Relaxed structures: BaSr3Cl4Br4

In BaSr3Cl4Br4, every Br atom was replaced by F or I. Each began in the structure of BaSr3Cl4Br4, and the atoms and the lattice relaxed within its symmetry.

BaSr3Cl4Br4 (I4mm), relaxed in LDA (GPAW):
{"group": "I4mm", "cell": {"a": 7.09, "c": 14.133}, "sites": [["Ba", "2a", 0, 0, 0.8827], ["Br", "8c", 0.2454, 0.2454, 0.2473], ["Cl", "8c", 0.2431, 0.2431, 0.5026], ["Sr", "2a", 0, 0, 0.382], ["Sr", "4b", 0, 0.5, 0.1179]]}

BaSr3Cl4Br4 (I4mm), relaxed in r2SCAN+SOC (our DFT code):
{"group": "I4mm", "cell": {"a": 7.295, "c": 14.551}, "sites": [["Ba", "2a", 0, 0, 0.8822], ["Br", "8c", 0.2457, 0.2457, 0.2475], ["Cl", "8c", 0.2438, 0.2438, 0.5023], ["Sr", "2a", 0, 0, 0.382], ["Sr", "4b", 0, 0.5, 0.1183]]}

BaSr3Cl4Br4 (I4mm), relaxed in HSE06 (our DFT code):
{"group": "I4mm", "cell": {"a": 7.304, "c": 14.575}, "sites": [["Ba", "2a", 0, 0, 0.882], ["Br", "8c", 0.2458, 0.2458, 0.2476], ["Cl", "8c", 0.2441, 0.2441, 0.5022], ["Sr", "2a", 0, 0, 0.3821], ["Sr", "4b", 0, 0.5, 0.1184]]}

BaSr3Cl4F4 (I4mm), relaxed in r2SCAN (our DFT code):
{"group": "I4mm", "cell": {"a": 6.546, "c": 12.795}, "sites": [["Ba", "2a", 0, 0, 0.8501], ["Cl", "8c", 0.2463, 0.2463, 0.5033], ["F", "8c", 0.2399, 0.2399, 0.248], ["Sr", "2a", 0, 0, 0.3496], ["Sr", "4b", 0, 0.5, 0.1476]]}

BaSr3Cl4F4 (I4mm), relaxed in PBEsol (our DFT code):
{"group": "I4mm", "cell": {"a": 6.471, "c": 12.701}, "sites": [["Ba", "2a", 0, 0, 0.8509], ["Cl", "8c", 0.2463, 0.2463, 0.5032], ["F", "8c", 0.2406, 0.2406, 0.248], ["Sr", "2a", 0, 0, 0.35], ["Sr", "4b", 0, 0.5, 0.1471]]}

BaSr3Cl4F4 (I4mm), relaxed in HSE06 (our DFT code):
{"group": "I4mm", "cell": {"a": 6.551, "c": 12.876}, "sites": [["Ba", "2a", 0, 0, 0.8514], ["Cl", "8c", 0.2463, 0.2463, 0.5032], ["F", "8c", 0.2405, 0.2405, 0.2482], ["Sr", "2a", 0, 0, 0.3497], ["Sr", "4b", 0, 0.5, 0.1466]]}

BaSr3Cl4I4 (I4mm), unstable to distortion according to a learned potential, relaxed in PBEsol (our DFT code):
{"group": "I4mm", "cell": {"a": 7.538, "c": 14.853}, "sites": [["Ba", "2a", 0, 0, 0.8928], ["Cl", "8c", 0.2432, 0.2432, 0.5017], ["I", "8c", 0.2474, 0.2474, 0.2478], ["Sr", "2a", 0, 0, 0.3917], ["Sr", "4b", 0, 0.5, 0.1089]]}

BaSr3Cl4I4 (I4mm), unstable to distortion according to a learned potential, relaxed in LDA (GPAW):
{"group": "I4mm", "cell": {"a": 7.437, "c": 14.611}, "sites": [["Ba", "2a", 0, 0, 0.8939], ["Cl", "8c", 0.2422, 0.2422, 0.5019], ["I", "8c", 0.2473, 0.2473, 0.2476], ["Sr", "2a", 0, 0, 0.3917], ["Sr", "4b", 0, 0.5, 0.1082]]}

BaSr3Cl4I4 (I4mm), unstable to distortion according to a learned potential, relaxed in r2SCAN+SOC (our DFT code):
{"group": "I4mm", "cell": {"a": 7.659, "c": 15.097}, "sites": [["Ba", "2a", 0, 0, 0.8926], ["Cl", "8c", 0.243, 0.243, 0.5016], ["I", "8c", 0.2473, 0.2473, 0.2477], ["Sr", "2a", 0, 0, 0.3919], ["Sr", "4b", 0, 0.5, 0.1091]]}

BaSr3Cl4I4 (I4mm), unstable to distortion according to a learned potential, relaxed in HSE06 (our DFT code):
{"group": "I4mm", "cell": {"a": 7.654, "c": 15.113}, "sites": [["Ba", "2a", 0, 0, 0.892], ["Cl", "8c", 0.2433, 0.2433, 0.5016], ["I", "8c", 0.2473, 0.2473, 0.2477], ["Sr", "2a", 0, 0, 0.3917], ["Sr", "4b", 0, 0.5, 0.1096]]}

BaSr3Cl4I4 (I4mm), held on the lattice of BaSr3Cl4Br4, relaxed in r2SCAN (our DFT code):
{"group": "I4mm", "cell": {"a": 7.295, "c": 14.55}, "sites": [["Ba", "2a", 0, 0, 0.8944], ["Cl", "8c", 0.2422, 0.2422, 0.5021], ["I", "8c", 0.2477, 0.2477, 0.2477], ["Sr", "2a", 0, 0, 0.3907], ["Sr", "4b", 0, 0.5, 0.1078]]}

BaSr3Cl4I4 (I4mm), held on the lattice of BaSr3Cl4Br4, relaxed in PBEsol (our DFT code):
{"group": "I4mm", "cell": {"a": 7.194, "c": 14.35}, "sites": [["Ba", "2a", 0, 0, 0.8944], ["Cl", "8c", 0.2424, 0.2424, 0.5021], ["I", "8c", 0.2478, 0.2478, 0.2478], ["Sr", "2a", 0, 0, 0.3908], ["Sr", "4b", 0, 0.5, 0.1076]]}

BaSr3Cl4I4 (I4mm), held on the lattice of BaSr3Cl4Br4, relaxed in HSE06 (our DFT code):
{"group": "I4mm", "cell": {"a": 7.304, "c": 14.574}, "sites": [["Ba", "2a", 0, 0, 0.8939], ["Cl", "8c", 0.2426, 0.2426, 0.502], ["I", "8c", 0.2477, 0.2477, 0.2478], ["Sr", "2a", 0, 0, 0.3907], ["Sr", "4b", 0, 0.5, 0.1081]]}
